Relaxed structures: La8AsTe4S3

One point defect at a time was put into La8AsTe4S3: As-on-S antisite; La vacancy (next to 1 As, 2 S and 3 Te). The perfect cell has 32 atoms. Its lattice was held, and the atoms relaxed.

A neutral As-on-S antisite in La8AsTe4S3 (R-3m), 32-atom cell, relaxed in r2SCAN:
{"group": "C2/m", "cell": {"a": 15.082, "b": 8.708, "c": 15.592, "beta": 108.81}, "sites": [["As", "2a", 0, 0, 0], ["As", "2c", 0, 0, 0.5], ["As", "2d", 0, 0.5, 0.5], ["La", "4i", 0.1313, 0.5, 0.8954], ["La", "4i", 0.1322, 0.5, 0.3921], ["La", "4i", 0.1323, 0, 0.3912], ["La", "4i", 0.1327, 0, 0.8928], ["La", "8j", 0.1196, 0.2535, 0.1063], ["La", "8j", 0.1217, 0.2507, 0.6103], ["S", "2b", 0, 0.5, 0], ["S", "4e", 0.25, 0.25, 0], ["S", "4f", 0.25, 0.25, 0.5], ["Te", "4i", 0.2488, 0, 0.2459], ["Te", "4i", 0.2493, 0.5, 0.2495], ["Te", "8j", 0.0001, 0.251, 0.249]]}

A neutral As-on-S antisite in La8AsTe4S3 (R-3m), 32-atom cell, relaxed in PBEsol:
{"group": "C2/m", "cell": {"a": 14.834, "b": 8.564, "c": 15.378, "beta": 108.76}, "sites": [["As", "2a", 0, 0, 0], ["As", "2c", 0, 0, 0.5], ["As", "2d", 0, 0.5, 0.5], ["La", "4i", 0.1311, 0.5, 0.8948], ["La", "4i", 0.1326, 0.5, 0.3915], ["La", "4i", 0.1328, 0, 0.3907], ["La", "4i", 0.133, 0, 0.8922], ["La", "8j", 0.12, 0.2542, 0.107], ["La", "8j", 0.1226, 0.2507, 0.611], ["S", "2b", 0, 0.5, 0], ["S", "4e", 0.25, 0.25, 0], ["S", "4f", 0.25, 0.25, 0.5], ["Te", "4i", 0.2486, 0, 0.2455], ["Te", "4i", 0.2495, 0.5, 0.2495], ["Te", "8j", 0, 0.2507, 0.2491]]}

A neutral La vacancy (next to 1 As, 2 S and 3 Te) in La8AsTe4S3 (R-3m), 32-atom cell, relaxed in r2SCAN:
31
Lattice="-8.7078 0 0 4.3539 7.5412 0 0 -5.0274 -14.7589" pbc="T T T"
S -2.178 -1.152 -14.712
S -0.091 2.462 -14.712
La -4.349 -2.517 -13.232
La -0.012 -2.5 -13.218
La 2.159 1.26 -13.218
La -2.196 1.268 -13.072
Te -2.179 -3.769 -11.093
Te -6.53 -3.728 -11.065
Te -4.39 -0.022 -11.065
Te 0.023 -0.013 -11.086
La -2.147 -1.246 -8.973
La 0.006 2.483 -8.973
La -6.558 -1.241 -8.932
La -4.352 2.513 -8.95
S -6.524 1.265 -7.363
S -2.174 1.255 -7.387
S -4.358 5.018 -7.363
As 0.017 5.018 -7.367
La -4.33 0.028 -5.766
La -0.012 0.007 -5.793
La -2.189 3.736 -5.766
La 2.211 3.751 -5.728
Te -6.525 -1.26 -3.716
Te -2.169 -1.225 -3.686
Te -0.023 2.491 -3.686
Te -4.284 2.473 -3.647
La -6.519 1.258 -1.647
La -4.349 5.017 -1.647
La 0.004 5.025 -1.63
S 2.178 3.77 -0.059
As -4.323 7.524 0.001

A neutral La vacancy (next to 1 As, 2 S and 3 Te) in La8AsTe4S3 (R-3m), 32-atom cell, relaxed in PBEsol:
31
Lattice="-8.5645 0 0 4.2822 7.4171 0 0 -4.9447 -14.5609" pbc="T T T"
S -2.143 -1.145 -14.526
S -0.08 2.428 -14.526
La -4.276 -2.476 -13.052
La -0.011 -2.448 -13.032
La 2.114 1.233 -13.032
La -2.16 1.247 -12.903
Te -6.422 -3.665 -10.917
Te -2.142 -3.708 -10.943
Te -4.32 -0.023 -10.917
Te 0.02 -0.011 -10.937
La -2.107 -1.224 -8.864
La 0.007 2.437 -8.864
La -6.455 -1.218 -8.821
La -4.281 2.472 -8.838
S -6.418 1.248 -7.263
S -2.137 1.234 -7.291
S -4.29 4.934 -7.263
As 0.022 4.932 -7.266
La -4.261 0.034 -5.685
La -0.01 0.005 -5.712
La -2.16 3.673 -5.685
La 2.184 3.684 -5.632
Te -6.417 -1.24 -3.668
Te -2.133 -1.183 -3.624
Te -4.185 2.416 -3.582
Te -0.042 2.439 -3.624
La -6.404 1.242 -1.628
La -4.278 4.925 -1.628
La 0.003 4.943 -1.605
S 2.143 3.708 -0.056
As -8.553 -0.006 -0.017
